Relaxed structures: Mg4CdZn3O8

One point defect at a time was put into Mg4CdZn3O8: Mg vacancy (site 2 of 4); Zn vacancy (site 3 of 3). The perfect cell has 32 atoms. Its lattice was held, and the atoms relaxed.

Mg4CdZn3O8 (Pm), relaxed in r2SCAN (VASP):
{"group": "Pm", "cell": {"a": 5.715, "b": 3.295, "c": 10.486, "beta": 90.05}, "sites": [["Cd", "1b", 0.5007, 0.5, 0.2467], ["Mg", "1a", 0.9991, 0, 0.2533], ["Mg", "1b", 0.4998, 0.5, 0.7534], ["Mg", "1b", 0.8384, 0.5, 0.5043], ["Mg", "1b", 0.8407, 0.5, 0.9964], ["O", "1a", 0.3078, 0, 0.3245], ["O", "1a", 0.3317, 0, 0.8029], ["O", "1a", 0.9968, 0, 0.5608], ["O", "1a", 0.997, 0, 0.0616], ["O", "1b", 0.5014, 0.5, 0.0359], ["O", "1b", 0.5081, 0.5, 0.5641], ["O", "1b", 0.8338, 0.5, 0.8087], ["O", "1b", 0.8566, 0.5, 0.3153], ["Zn", "1a", 0.3222, 0, 0.992], ["Zn", "1a", 0.3342, 0, 0.5115], ["Zn", "1a", 0.9985, 0, 0.7487]]}

Mg4CdZn3O8 (Pm), relaxed in PBEsol (VASP):
{"group": "Pm", "cell": {"a": 5.705, "b": 3.302, "c": 10.499, "beta": 90.05}, "sites": [["Cd", "1a", 0.5028, 0, 0.7534], ["Mg", "1a", 0.4971, 0, 0.2466], ["Mg", "1a", 0.8379, 0, 0.4955], ["Mg", "1a", 0.8418, 0, 0.004], ["Mg", "1b", 0.0009, 0.5, 0.7473], ["O", "1a", 0.5007, 0, 0.9636], ["O", "1a", 0.5056, 0, 0.436], ["O", "1a", 0.8328, 0, 0.1921], ["O", "1a", 0.858, 0, 0.6847], ["O", "1b", 0.3115, 0.5, 0.6755], ["O", "1b", 0.3294, 0.5, 0.1963], ["O", "1b", 0.9968, 0.5, 0.4388], ["O", "1b", 0.9977, 0.5, 0.9388], ["Zn", "1b", 0.3227, 0.5, 0.0076], ["Zn", "1b", 0.3338, 0.5, 0.4886], ["Zn", "1b", 0.9971, 0.5, 0.2512]]}

A neutral Mg vacancy (site 2 of 4) in Mg4CdZn3O8 (Pm), 32-atom cell, spin-polarized, relaxed in r2SCAN (VASP):
31
Lattice="-5.7146 3.2953 -0.0027 5.7146 3.2953 0.0027 -0.0048 3.2953 -10.4856" pbc="T T T"
Mg -0.914 4.943 -10.475
Mg -0.897 8.238 -10.463
Zn -3.845 6.599 -10.415
Zn 1.87 6.583 -10.412
O -0.963 4.943 -8.495
O -3.958 6.398 -8.485
O 1.756 6.783 -8.483
O -0.747 8.238 -8.497
Zn -0.038 3.331 -7.832
Mg -2.817 4.943 -7.84
Zn -0.038 6.555 -7.832
O -0.033 3.309 -5.879
O -2.815 4.943 -5.884
O -0.033 6.577 -5.879
O 2.883 4.943 -5.687
Zn 1.894 3.304 -5.379
Zn 1.894 6.582 -5.379
Mg 4.803 4.943 -5.296
Mg -0.93 4.943 -5.247
O 1.745 3.276 -3.41
O 1.745 6.61 -3.41
O -0.8 1.648 -3.312
O -0.813 4.943 -3.28
Cd 2.864 4.943 -2.656
Mg -0.005 3.29 -2.643
Cd -2.854 4.943 -2.597
Mg -0.005 6.596 -2.643
O -0.004 3.288 -0.648
O -0.004 6.598 -0.648
O -2.835 4.943 -0.389
O 2.88 4.943 -0.44

A neutral Mg vacancy (site 2 of 4) in Mg4CdZn3O8 (Pm), 32-atom cell, spin-polarized, relaxed in PBEsol (VASP):
31
Lattice="-5.7046 3.3023 0.0023 5.7046 3.3023 -0.0023 0.0043 3.3023 -10.4991" pbc="T T T"
Mg -0.899 4.954 -10.475
Zn -3.834 6.613 -10.423
Zn 1.87 6.597 -10.426
Mg -0.894 8.256 -10.445
O -0.946 4.954 -8.485
O -3.94 6.424 -8.509
O 1.764 6.785 -8.511
O -0.774 8.256 -8.474
Zn -0.016 3.324 -7.854
Mg -2.823 4.954 -7.858
Zn -0.016 6.583 -7.854
O -0.02 3.315 -5.893
O -2.822 4.954 -5.887
O -0.02 6.592 -5.893
O 2.864 4.954 -5.679
Zn 1.896 3.311 -5.381
Zn 1.896 6.596 -5.381
Mg -0.923 4.954 -5.272
Mg 4.796 4.954 -5.323
O 1.763 3.28 -3.412
O 1.763 6.627 -3.412
O -0.791 1.651 -3.324
O -0.801 4.954 -3.299
Cd 2.872 4.954 -2.656
Mg -0.002 3.297 -2.64
Cd -2.828 4.954 -2.599
Mg -0.002 6.61 -2.64
O -0.01 3.3 -0.645
O -0.01 6.607 -0.645
O 2.869 4.954 -0.453
O -2.844 4.954 -0.409

A neutral Zn vacancy (site 3 of 3) in Mg4CdZn3O8 (Pm), 32-atom cell, spin-polarized, relaxed in r2SCAN (VASP):
31
Lattice="-5.7146 3.2953 -0.0027 5.7146 3.2953 0.0027 -0.0048 3.2953 -10.4856" pbc="T T T"
Mg -0.919 4.946 -10.466
Mg -0.919 8.236 -10.466
Zn -3.848 6.591 -10.407
Zn 1.837 6.591 -10.418
O -0.928 4.943 -8.504
O -0.928 8.239 -8.504
O -3.783 6.591 -8.398
O 1.891 6.591 -8.438
Zn 0.03 3.295 -7.885
Mg -2.832 4.922 -7.929
Mg 2.883 4.964 -7.927
Zn -0.007 6.591 -7.875
O -0.246 3.295 -5.954
O -2.659 4.682 -5.957
O 3.056 5.204 -5.954
O -0.016 6.591 -5.882
Zn 1.871 6.591 -5.306
Mg 4.854 4.912 -5.187
Mg -0.86 4.974 -5.19
O 1.652 3.295 -3.461
O 1.72 6.591 -3.374
O -0.854 1.629 -3.238
O -0.854 4.961 -3.238
Mg -0.05 3.295 -2.626
Cd 2.784 4.875 -2.64
Cd -2.931 5.011 -2.642
Mg -0.02 6.591 -2.581
O -0.021 3.295 -0.632
O -0.001 6.591 -0.6
O -2.849 4.944 -0.399
O 2.865 4.942 -0.396

A neutral Zn vacancy (site 3 of 3) in Mg4CdZn3O8 (Pm), 32-atom cell, spin-polarized, relaxed in PBEsol (VASP):
31
Lattice="-5.7046 3.3023 0.0023 5.7046 3.3023 -0.0023 0.0043 3.3023 -10.4991" pbc="T T T"
Mg -0.905 4.955 -10.467
Mg -0.905 8.254 -10.467
Zn -3.838 6.605 -10.416
Zn 1.845 6.605 -10.437
O -0.927 4.958 -8.503
O 1.894 6.605 -8.462
O -0.927 8.251 -8.503
O -3.796 6.605 -8.426
Zn 0.022 3.302 -7.866
Mg -2.838 4.941 -7.91
Mg 2.867 4.966 -7.912
Zn 0 6.605 -7.88
O -0.264 3.302 -5.967
O -2.686 4.746 -5.945
O 3.019 5.162 -5.947
O 0.016 6.605 -5.89
Zn 1.916 6.605 -5.35
Mg 4.837 4.92 -5.223
Mg -0.868 4.987 -5.221
O 1.685 3.302 -3.421
O 1.749 6.605 -3.396
O -0.835 1.632 -3.253
O -0.835 4.973 -3.253
Mg -0.048 3.302 -2.623
Cd 2.808 4.9 -2.648
Cd -2.896 5.007 -2.646
Mg -0.004 6.605 -2.59
O -0.021 3.302 -0.63
O -0.001 6.605 -0.607
O -2.851 4.952 -0.417
O 2.854 4.955 -0.419
